Relaxed structures: Ag3O

In Ag3O, a fraction x of the Ag atoms was replaced by Cu. Every composition used one cell of 8 atoms with 6 of these sites, and the atoms and the lattice relaxed.

Ag3O (P-31m), relaxed in r2SCAN (our DFT code):
{"group": "P-31m", "cell": {"a": 5.324, "c": 4.969}, "sites": [["Ag", "6k", 0, 0.311, 0.2792], ["O", "2c", "1/3", "2/3", 0]]}

Ag3O (P-31m), relaxed in PBEsol (our DFT code):
{"group": "P-31m", "cell": {"a": 5.223, "c": 5.0}, "sites": [["Ag", "6k", 0, 0.3141, 0.2822], ["O", "2c", "1/3", "2/3", 0]]}

Ag3O (P-31m), relaxed in BEEF-vdW (VASP):
{"group": "P-31m", "cell": {"a": 5.462, "c": 5.071}, "sites": [["Ag", "6k", 0, 0.3109, 0.2775], ["O", "2c", "1/3", "2/3", 0]]}

Ag3O (P-31m), relaxed in HSE06 (our DFT code):
{"group": "P-31m", "cell": {"a": 5.382, "c": 4.959}, "sites": [["Ag", "6k", 0, 0.3102, 0.275], ["O", "2c", "1/3", "2/3", 0]]}

CuAg2O (C2/m), relaxed in PBEsol (our DFT code):
{"group": "C2/m", "cell": {"a": 4.854, "b": 9.159, "c": 4.843, "beta": 97.72}, "sites": [["Ag", "8j", 0.1547, 0.1522, 0.2855], ["Cu", "4i", 0.1738, 0.5, 0.2728], ["O", "4g", 0, 0.352, 0]]}

CuAg2O (C2/m), relaxed in BEEF-vdW (VASP):
{"group": "C2/m", "cell": {"a": 5.062, "b": 9.531, "c": 4.932, "beta": 97.72}, "sites": [["Ag", "8j", 0.1567, 0.1513, 0.2852], ["Cu", "4i", 0.1825, 0.5, 0.2614], ["O", "4g", 0, 0.3524, 0]]}

CuAg2O (C2/m), relaxed in HSE06 (our DFT code):
{"group": "C2/m", "cell": {"a": 5.047, "b": 9.339, "c": 4.794, "beta": 96.57}, "sites": [["Ag", "8j", 0.1576, 0.1507, 0.2829], ["Cu", "4i", 0.186, 0.5, 0.2539], ["O", "4g", 0, 0.3487, 0]]}

Cu3Ag3O2 (P1), relaxed in PBEsol (our DFT code):
8
Lattice="4.9899 0.1211 -0.0277 -2.3899 4.2625 0.2686 -0.0257 0.2783 4.7253" pbc="T T T"
O 2.595 1.479 0.169
O -0.206 2.976 0.313
Cu 1.56 0.145 1.302
Cu -0.719 1.422 1.342
Ag 1.887 3.164 1.461
Ag 0.787 1.509 3.428
Cu -1.575 3.045 3.57
Ag 1.005 4.507 3.584

Cu3Ag3O2 (P1), relaxed in BEEF-vdW (VASP):
8
Lattice="5.176 0.1241 -0.0259 -2.4806 4.4395 0.2767 -0.0247 0.2941 4.8179" pbc="T T T"
O 2.688 1.533 0.185
O -0.221 3.093 0.335
Cu 1.611 0.151 1.304
Cu -0.733 1.456 1.329
Ag 1.972 3.296 1.493
Ag 0.812 1.573 3.495
Cu -1.642 3.207 3.68
Ag 1.043 4.704 3.662

Cu3Ag3O2 (P1), relaxed in HSE06 (our DFT code):
8
Lattice="5.1261 0.1057 -0.0261 -2.4716 4.3901 0.2216 -0.025 0.2386 4.6912" pbc="T T T"
O 2.634 1.509 0.149
O -0.167 3.014 0.261
Cu 1.597 0.107 1.247
Cu -0.744 1.426 1.267
Ag 1.938 3.228 1.424
Ag 0.795 1.518 3.398
Ag 1.023 4.628 3.539
Cu -1.662 3.164 3.597

Cu5AgO2 (Cm), relaxed in PBEsol (our DFT code):
{"group": "Cm", "cell": {"a": 4.799, "b": 8.21, "c": 4.869, "beta": 104.26}, "sites": [["Ag", "2a", 0.2601, 0.5, 0.7336], ["Cu", "2a", 0.2697, 0, 0.2575], ["Cu", "4b", 0.2376, 0.158, 0.6724], ["Cu", "4b", 0.3224, 0.3462, 0.2759], ["O", "4b", 0.4251, 0.1682, 0.0561]]}

Cu5AgO2 (Cm), relaxed in BEEF-vdW (VASP):
{"group": "Cm", "cell": {"a": 4.983, "b": 8.575, "c": 4.922, "beta": 103.73}, "sites": [["Ag", "2a", 0.2546, 0.5, 0.7302], ["Cu", "2a", 0.2665, 0, 0.2539], ["Cu", "4b", 0.2327, 0.1557, 0.6761], ["Cu", "4b", 0.3263, 0.3472, 0.272], ["O", "4b", 0.4305, 0.1675, 0.0599]]}

Cu3O (P-31m), relaxed in r2SCAN (our DFT code):
{"group": "P-31m", "cell": {"a": 4.729, "c": 4.424}, "sites": [["Cu", "6k", 0, 0.3119, 0.2837], ["O", "2c", "1/3", "2/3", 0]]}

Cu3O (P-31m), relaxed in PBEsol (our DFT code):
{"group": "P-31m", "cell": {"a": 4.685, "c": 4.444}, "sites": [["Cu", "6k", 0, 0.3133, 0.2847], ["O", "2c", "1/3", "2/3", 0]]}

Cu3O (P-31m), relaxed in BEEF-vdW (VASP):
{"group": "P-31m", "cell": {"a": 4.849, "c": 4.513}, "sites": [["Cu", "6k", 0, 0.3111, 0.2822], ["O", "2c", "1/3", "2/3", 0]]}

Cu3O (P-31m), relaxed in HSE06 (our DFT code):
{"group": "P-31m", "cell": {"a": 4.822, "c": 4.381}, "sites": [["Cu", "6k", 0, 0.3092, 0.2764], ["O", "2c", "1/3", "2/3", 0]]}
